Crystal record: Co4IrPtPd2Si4 (I-42m)

This crystal was modelled from Co2PtNiSi2 (C222; itself made from Pt2Si by substitution) by replacing Ni by Pd, then replacing 50% of the Pt by Ir in an ordered pattern.

Method
Structure relaxed by r2SCAN in the program VASP. Also run on that structure: the hybrid HSE06 (VASP). Relaxed separately: PBEsol (VASP) and the machine-learned potential MACE-MPA-0.

Computing times, on virtual CPUs of a shared Intel Xeon server
Method | k-points | One run
r2SCAN (VASP) | 6×6×6 | not given
r2SCAN (GPAW) | 6×6×6 | 6.2 min on 8 CPUs
PBEsol (VASP) | 6×6×6 | not given
OFR2 (VASP) | 6×6×6 | not given
HSE06 (VASP) | 6×6×6 | not given
MACE-MPA-0 | n/a | under 1 s on 1 CPU
One run is the wall time to compute the 12-atom cell from scratch, at fixed geometry with those k-points, plus any analysis of its bands, orbitals and charges, which differs between methods. HSE06 (VASP) takes its exact exchange from every second k-point along each axis.

The properties listed below are for a state with no moment on Co. HSE06 tends to make a metal's bands too wide and its moments too large, so a GGA is often nearer to measurement. The density of states is a broadened average over interpolated bands, and can be 20% or more from the value at the Fermi level itself.

Structure
The crystal is tetragonal (I-42m). Its primitive cell in extended XYZ format, in Å:
12
Lattice="5.4547 0 0 0 -5.4547 0 -2.7274 2.7274 -5.4675" pbc="T T T"
Si 4.112 -1.384 -1.389
Si 1.343 -4.07 -1.389
Si -1.343 1.384 -4.079
Si 1.343 -1.384 -4.079
Co 2.727 0 -0.019
Co 2.727 0 -5.449
Co 2.727 -2.727 -2.734
Co 0 0 -2.734
Pd 0 0 0
Pd 2.727 -2.727 0
Ir 0 -2.727 -2.734
Pt 2.727 0 -2.734

Properties
Formation energy (eV/atom): r2SCAN gives −0.378, PBEsol gives −0.461, MACE-MPA-0 gives −0.420
Volume per atom (Å³): r2SCAN gives 13.56, PBEsol gives 13.42, MACE-MPA-0 gives 13.86
Bulk modulus (GPa): MACE-MPA-0 gives 169
Density of states within 0.4 eV of E_F (states/eV per atom): r2SCAN gives 0.69, HSE06 gives 0.35, PBEsol gives 0.82

It has no band gap in r2SCAN, and the states at the Fermi level are mainly Co d. It has none in HSE06 either.

Stability
At 0 K, MACE-MPA-0 finds no imaginary vibration at the zone centre.